Relaxed structures: CrAl

Films of CrAl with (110) faces were cut to different thicknesses. Each has the bulk's composition, and bare surfaces. The in-plane lattice was held at the bulk's, and all atoms relaxed.

CrAl (Imma), relaxed in PBEsol:
{"group": "Imma", "cell": {"a": 3.029, "b": 4.165, "c": 8.151}, "sites": [["Al", "4e", 0, 0.25, 0.6126], ["Cr", "4e", 0, 0.25, 0.1483]]}

The (110) surface of CrAl (Imma), 3.7 Å film, relaxed in PBEsol:
6
Lattice="4.821 0.0001 0 -2.0704 4.3538 0 0 0 15.4494" pbc="T T F"
Al 3.243 2.978 6.22
Cr 1.709 1.081 6.899
Al 4.043 0.435 7.725
Cr 0.486 2.682 7.725
Cr 2.457 2.265 8.551
Al 1.403 0.065 9.229

The (110) surface of CrAl (Imma), 6.1 Å film, spin-polarized, relaxed in PBEsol (doubtful):
10
Lattice="4.821 0.0001 0 -2.0704 4.3538 0 0 0 17.8988" pbc="T T F"
Al 2.6 2.401 6.465
Cr 1.52 0.022 6.557
Al 3.985 0.446 7.639
Cr 0.298 2.769 7.726
Al 1.654 0.891 8.949
Cr 3.239 2.936 8.949
Cr 4.196 1.309 10.173
Al 0.986 3.33 10.26
Cr 2.381 1.386 11.342
Al -1.374 3.742 11.434

The (110) surface of CrAl (Imma), 8.6 Å film, spin-polarized, relaxed in PBEsol (doubtful):
14
Lattice="4.821 0.0001 0 -2.0704 4.3538 0 0 0 20.3481" pbc="T T F"
Al 2.623 2.388 6.461
Cr 1.504 0.041 6.576
Al 3.968 0.425 7.673
Cr 0.307 2.733 7.692
Cr 3.247 2.92 8.927
Al 1.642 0.887 8.997
Cr 4.179 1.289 10.174
Al 0.988 3.304 10.174
Cr 2.305 1.429 11.421
Al -1.369 3.752 11.351
Al 0.047 1.85 12.675
Cr 1.212 4.165 12.656
Cr -0.664 4.24 13.772
Al 2.518 2.221 13.887

The (110) surface of CrAl (Imma), 11.0 Å film, spin-polarized, relaxed in PBEsol (doubtful):
18
Lattice="4.821 0.0001 0 -2.0704 4.3538 0 0 0 22.7975" pbc="T T F"
Al 2.627 2.395 6.464
Cr 1.508 0.048 6.568
Al 3.975 0.429 7.665
Cr 0.31 2.735 7.698
Cr 3.254 2.928 8.931
Al 1.647 0.888 8.991
Cr 4.189 1.282 10.156
Al 0.987 3.3 10.187
Cr 2.317 1.412 11.399
Al -1.38 3.747 11.399
Al 0.041 1.802 12.611
Cr 1.168 4.131 12.642
Al 2.503 2.241 13.806
Cr -0.72 4.268 13.867
Al 3.916 0.337 15.133
Cr 0.26 2.656 15.1
Cr 3.201 2.728 16.23
Al 1.562 0.709 16.333
